Relaxed structures: ZrRuRhGa

Films of ZrRuRhGa with (110) faces were cut to different thicknesses. Each has the bulk's composition, and bare surfaces. The in-plane lattice was held at the bulk's, and all atoms relaxed.

The (110) surface of ZrRuRhGa (F-43m), 4.4 Å film, relaxed in r2SCAN:
8
Lattice="6.2645 0 0 0 4.4297 0 0 0 15.2023" pbc="T T F"
Zr 3.132 2.215 6.407
Ga 6.251 2.215 6.512
Rh 1.422 0 6.624
Ru 4.856 0 6.679
Ru 1.724 2.215 8.524
Rh 4.554 2.215 8.578
Ga 3.119 0 8.69
Zr 0 0 8.796

The (110) surface of ZrRuRhGa (F-43m), 4.4 Å film, relaxed in PBEsol:
8
Lattice="6.229 0 0 0 4.4046 0 0 0 15.2023" pbc="T T F"
Zr 3.113 2.202 6.403
Ga 6.214 2.202 6.501
Rh 1.417 0 6.631
Ru 4.828 0 6.689
Ru 1.714 2.202 8.513
Rh 4.532 2.202 8.572
Ga 3.099 0 8.701
Zr 6.228 0 8.799

The (110) surface of ZrRuRhGa (F-43m), 6.6 Å film, relaxed in r2SCAN:
12
Lattice="6.2645 0 0 0 4.4297 0 0 0 17.4046" pbc="T T F"
Ga 6.254 2.215 6.416
Zr 3.136 2.215 6.471
Rh 1.509 0 6.62
Ru 4.754 0 6.61
Ga 3.15 0 8.702
Zr 6.263 0 8.702
Ru 1.616 2.215 8.702
Rh 4.648 2.215 8.702
Rh 1.509 0 10.784
Ru 4.754 0 10.794
Zr 3.136 2.215 10.934
Ga 6.254 2.215 10.988

The (110) surface of ZrRuRhGa (F-43m), 6.6 Å film, relaxed in PBEsol:
12
Lattice="6.229 0 0 0 4.4046 0 0 0 17.4046" pbc="T T F"
Ga 6.221 2.202 6.425
Zr 3.121 2.202 6.473
Rh 1.502 0 6.631
Ru 4.724 0 6.623
Ga 3.127 0 8.702
Zr 6.226 0 8.702
Ru 1.61 2.202 8.702
Rh 4.619 2.202 8.702
Rh 1.502 0 10.774
Ru 4.724 0 10.781
Zr 3.121 2.202 10.931
Ga 6.221 2.202 10.979

The (110) surface of ZrRuRhGa (F-43m), 8.8 Å film, relaxed in r2SCAN:
16
Lattice="6.2645 0 0 0 4.4297 0 0 0 19.6069" pbc="T T F"
Zr 3.14 2.215 6.422
Ga 6.258 2.215 6.401
Rh 1.483 0 6.618
Ru 4.776 0 6.622
Ru 1.594 2.215 8.631
Ga 3.136 0 8.651
Zr 6.258 0 8.743
Rh 4.676 2.215 8.66
Rh 1.543 0 10.947
Zr 3.126 2.215 10.864
Ru 4.726 0 10.975
Ga 0.004 2.215 10.956
Ru 1.644 2.215 12.985
Rh 4.616 2.215 12.989
Zr 0.008 0 13.184
Ga 3.126 0 13.206

The (110) surface of ZrRuRhGa (F-43m), 8.8 Å film, relaxed in PBEsol:
16
Lattice="6.229 0 0 0 4.4046 0 0 0 19.6069" pbc="T T F"
Zr 3.125 2.202 6.432
Ga 6.224 2.202 6.412
Rh 1.477 0 6.638
Ru 4.748 0 6.643
Ru 1.586 2.202 8.634
Ga 3.116 0 8.668
Rh 4.647 2.202 8.661
Zr 6.222 0 8.754
Rh 1.532 0 10.946
Ga 0.001 2.202 10.938
Zr 3.107 2.202 10.853
Ru 4.7 0 10.972
Ru 1.634 2.202 12.964
Rh 4.592 2.202 12.969
Zr 0.011 0 13.175
Ga 3.11 0 13.195

The (110) surface of ZrRuRhGa (F-43m), 11.0 Å film, relaxed in r2SCAN:
20
Lattice="6.2645 0 0 0 4.4297 0 0 0 21.8091" pbc="T T F"
Zr 3.139 2.215 6.432
Ga 6.26 2.215 6.409
Rh 1.493 0 6.608
Ru 4.771 0 6.606
Ga 3.137 0 8.646
Zr 6.261 0 8.713
Ru 1.593 2.215 8.658
Rh 4.668 2.215 8.677
Rh 1.583 0 10.905
Ru 4.69 0 10.905
Ga 0 2.215 10.905
Zr 3.125 2.215 10.905
Zr 6.261 0 13.097
Rh 4.668 2.215 13.132
Ga 3.137 0 13.163
Ru 1.593 2.215 13.151
Rh 1.493 0 15.201
Ru 4.771 0 15.203
Zr 3.139 2.215 15.377
Ga 6.26 2.215 15.4

The (110) surface of ZrRuRhGa (F-43m), 11.0 Å film, relaxed in PBEsol:
20
Lattice="6.229 0 0 0 4.4046 0 0 0 21.8091" pbc="T T F"
Zr 3.124 2.202 6.449
Ga 6.225 2.202 6.428
Rh 1.487 0 6.633
Ru 4.742 0 6.633
Ga 3.117 0 8.666
Zr 6.224 0 8.727
Ru 1.586 2.202 8.67
Rh 4.64 2.202 8.688
Rh 1.573 0 10.905
Ru 4.661 0 10.905
Ga 0.001 2.202 10.905
Zr 3.107 2.202 10.905
Ga 3.117 0 13.143
Zr 6.224 0 13.082
Ru 1.586 2.202 13.139
Rh 4.64 2.202 13.121
Rh 1.487 0 15.176
Ru 4.742 0 15.176
Zr 3.124 2.202 15.36
Ga 6.225 2.202 15.381
